Orthorhombic CuZnO2 from first principles

CuZnO2 was modelled from CdZnO2 (P-4m2; itself made from ZnO by substitution) by replacing Cd by Cu, then rearranging the Zn and Cu atoms into a pattern of space group Ima2.

How was it computed?
We optimised the atoms and lattice with plane-wave PBE in Quantum ESPRESSO, keeping the symmetry. We then ran LDA (VASP) on the result. For comparison we relaxed it with the machine-learned potential SevenNet-0.

Computing times, on virtual CPUs of a shared server
Method | k-points | One run
PBE (Quantum ESPRESSO) | 6×6×6 | 8.3 min on 16 CPUs
LDA (VASP) | 6×6×6 | not given
SevenNet-0 | n/a | under 1 s on 1 CPU
One run is the wall time to compute the 16-atom cell from scratch, at fixed geometry with those k-points, plus any analysis of its bands, orbitals and charges, which differs between methods.

PBE often misses the gap of magnetic compounds like this one. The spins were started parallel, and another order may lie lower.

What does the calculation predict?
Formation energy (eV/atom): PBE gives −0.860, SevenNet-0 gives −0.926
Spin moment per atom (μB): PBE gives 0.11, LDA gives 0.04
Volume per atom (Å³): PBE gives 12.01, SevenNet-0 gives 12.07
Bulk modulus (GPa): SevenNet-0 gives 131

It has no band gap in PBE, and the states at the Fermi level are mainly Cu d and O p.

What is known of its stability?
At 0 K, SevenNet-0 finds no imaginary vibration at the zone centre. In PBE another ordering, of space group R3m, lies 11 meV/atom lower.

Where are the atoms?
The crystal is orthorhombic (Ima2). Its primitive cell in POSCAR format:
CuZnO2
1.0
0.0331 6.467 -0.0059
-6.467 -0.0331 0.0059
3.2459 3.2459 4.5904
O Zn Cu
8 4 4
Direct
0.1264 0.1213 0.2475
0.1259 0.6231 0.2474
0.6229 0.1261 0.2504
0.6188 0.6288 0.2551
0.6229 0.1261 0.753
0.6286 0.619 0.7453
0.1211 0.1266 0.7529
0.1259 0.6231 0.75
0.9998 0 0.5002
0.0111 0.4918 0.4905
0.4916 0.0113 0.51
0.9998 0 0.0002
0.5028 0.503 0.5002
0.9845 0.5136 0.0146
0.5134 0.9847 0.9858
0.5028 0.503 0.0002